Relaxed structures: PuIr2

In PuIr2, one Pu atom in 8 was replaced by Zr, La or W. All runs used one cell of 24 atoms, in which the atoms and the lattice relaxed.

PuIr2 (Fd-3m), spin-polarized, relaxed in PBEsol:
{"group": "Fd-3m", "origin": 2, "cell": {"a": 7.478}, "sites": [["Ir", "16c", 0, 0, 0], ["Pu", "8b", 0.125, 0.125, 0.625]]}

PuIr2 (Fd-3m), spin-polarized, relaxed in r2SCAN:
{"group": "Fd-3m", "origin": 2, "cell": {"a": 7.567}, "sites": [["Ir", "16c", 0, 0, 0], ["Pu", "8b", 0.125, 0.125, 0.625]]}

Zr substituting for Pu in PuIr2 (Fd-3m), 1 in 8, spin-polarized, relaxed in PBEsol:
{"group": "P-43m", "cell": {"a": 7.462}, "sites": [["Ir", "4e", 0.1256, 0.1256, 0.8744], ["Ir", "12i", 0.1276, 0.3765, 0.6235], ["Pu", "3d", 0, 0, 0.5], ["Pu", "4e", 0.2485, 0.2485, 0.2485], ["Zr", "1b", 0.5, 0.5, 0.5]]}

La substituting for Pu in PuIr2 (Fd-3m), 1 in 8, spin-polarized, relaxed in PBEsol:
{"group": "P-43m", "cell": {"a": 7.5}, "sites": [["Ir", "4e", 0.1249, 0.1249, 0.8751], ["Ir", "12i", 0.1196, 0.3725, 0.6275], ["La", "1b", 0.5, 0.5, 0.5], ["Pu", "3d", 0, 0, 0.5], ["Pu", "4e", 0.2479, 0.2479, 0.2479]]}

W substituting for Pu in PuIr2 (Fd-3m), 1 in 8, spin-polarized, relaxed in PBEsol:
{"group": "P-43m", "cell": {"a": 7.437}, "sites": [["Ir", "4e", 0.1252, 0.1252, 0.8748], ["Ir", "12i", 0.1326, 0.3787, 0.6213], ["Pu", "3d", 0, 0, 0.5], ["Pu", "4e", 0.2509, 0.2509, 0.2509], ["W", "1b", 0.5, 0.5, 0.5]]}
